Relaxed structures: ZrInSb2

Films of ZrInSb2 with (010) faces were cut to different thicknesses. Each has the bulk's composition, and bare surfaces. Indices refer to the conventional cell of the ordered crystal (Amm2). The in-plane lattice was held at the bulk's, and all atoms relaxed.

ZrInSb2 (Amm2), relaxed in PBEsol:
{"group": "Amm2", "cell": {"a": 4.306, "b": 3.968, "c": 11.314}, "sites": [["In", "2b", 0.5, 0, 0.1834], ["Sb", "2a", 0, 0, 0.7144], ["Sb", "2b", 0.5, 0, 0.4333], ["Zr", "2a", 0, 0, 0.9997]]}

ZrInSb2 (Amm2), relaxed in r2SCAN+SOC:
{"group": "Amm2", "cell": {"a": 4.321, "b": 4.034, "c": 11.521}, "sites": [["In", "2b", 0.5, 0, 0.188], ["Sb", "2a", 0, 0, 0.7096], ["Sb", "2b", 0.5, 0, 0.4331], ["Zr", "2a", 0, 0, 0.0002]]}

The (010) surface of ZrInSb2 (Amm2), 4.0 Å film, relaxed in r2SCAN:
8
Lattice="11.5191 0 0 0 4.3237 0 0 0 14.9826" pbc="T T F"
Sb 10.58 2.162 5.77
In 7.73 2.162 6.462
Sb 2.799 0 6.664
Zr 11.499 0 7.388
Zr 5.739 0 7.595
Sb 8.559 0 8.319
In 1.97 2.162 8.52
Sb 4.821 2.162 9.213

The (010) surface of ZrInSb2 (Amm2), 4.0 Å film, relaxed in PBEsol:
8
Lattice="11.3138 0 0 0 4.3057 0 0 0 14.9826" pbc="T T F"
In 7.533 2.153 6.135
Sb 10.462 2.153 6.169
Sb 2.705 0 6.892
Zr 5.67 0 7.209
Zr 0.013 0 7.774
Sb 8.362 0 8.09
In 1.876 2.153 8.848
Sb 4.805 2.153 8.813

The (010) surface of ZrInSb2 (Amm2), 5.9 Å film, relaxed in r2SCAN:
12
Lattice="11.5191 0 0 0 4.3237 0 0 0 16.9651" pbc="T T F"
In 7.768 2.162 6.159
Sb 2.635 0 6.365
Zr 5.489 0 6.683
Sb 10.615 2.162 6.997
Zr 0.358 0 8.483
Sb 7.926 0 8.483
In 2.438 2.162 8.483
Sb 5.288 2.162 8.483
Sb 10.615 2.162 9.968
Zr 5.489 0 10.282
Sb 2.635 0 10.6
In 7.768 2.162 10.807

The (010) surface of ZrInSb2 (Amm2), 5.9 Å film, relaxed in PBEsol:
12
Lattice="11.3138 0 0 0 4.3057 0 0 0 16.9651" pbc="T T F"
In 7.598 2.153 6.138
Sb 2.555 0 6.388
Zr 5.393 0 6.69
Sb 10.423 2.153 6.987
Zr 0.327 0 8.483
Sb 7.882 0 8.483
In 2.394 2.153 8.483
Sb 5.255 2.153 8.483
Sb 10.423 2.153 9.978
Zr 5.393 0 10.275
Sb 2.555 0 10.577
In 7.598 2.153 10.827

The (010) surface of ZrInSb2 (Amm2), 7.9 Å film, relaxed in r2SCAN:
16
Lattice="11.5191 0 0 0 4.3237 0 0 0 18.9477" pbc="T T F"
In 7.318 2.162 6.142
Sb 10.251 2.162 6.192
Sb 2.696 0 6.348
Zr 5.515 0 7.331
Zr 0.072 0 7.766
Sb 8.448 0 8.024
In 2.546 2.162 8.293
Sb 5.333 2.162 9.204
Sb 11.093 2.162 9.744
In 8.306 2.162 10.654
Sb 2.688 0 10.924
Zr 5.831 0 11.181
Zr 11.274 0 11.617
Sb 8.456 0 12.599
In 1.558 2.162 12.806
Sb 4.491 2.162 12.756

The (010) surface of ZrInSb2 (Amm2), 7.9 Å film, relaxed in PBEsol:
16
Lattice="11.3138 0 0 0 4.3057 0 0 0 18.9477" pbc="T T F"
Sb 2.634 0 6.249
In 7.148 2.153 6.235
Sb 10.066 2.153 6.346
Zr 5.36 0 7.383
Zr 0.135 0 7.851
Sb 8.283 0 8.152
In 2.529 2.153 8.184
Sb 5.271 2.153 9.209
Sb 10.928 2.153 9.739
Sb 2.626 0 10.796
In 8.186 2.153 10.764
Zr 5.792 0 11.097
Zr 11.017 0 11.565
Sb 4.409 2.153 12.602
Sb 8.291 0 12.699
In 1.491 2.153 12.713

The (010) surface of ZrInSb2 (Amm2), 7.9 Å film, relaxed in r2SCAN+SOC:
16
Lattice="11.5211 0 0 0 4.3216 0 0 0 18.9477" pbc="T T F"
In 7.335 2.161 6.15
Sb 10.267 2.161 6.197
Sb 2.694 0 6.341
Zr 5.515 0 7.317
Zr 0.074 0 7.78
Sb 8.442 0 8.037
In 2.539 2.161 8.285
Sb 5.32 2.161 9.191
Sb 11.081 2.161 9.757
In 8.3 2.161 10.663
Sb 2.681 0 10.911
Zr 5.834 0 11.168
Zr 11.276 0 11.63
Sb 8.454 0 12.607
In 1.575 2.161 12.798
Sb 4.506 2.161 12.751
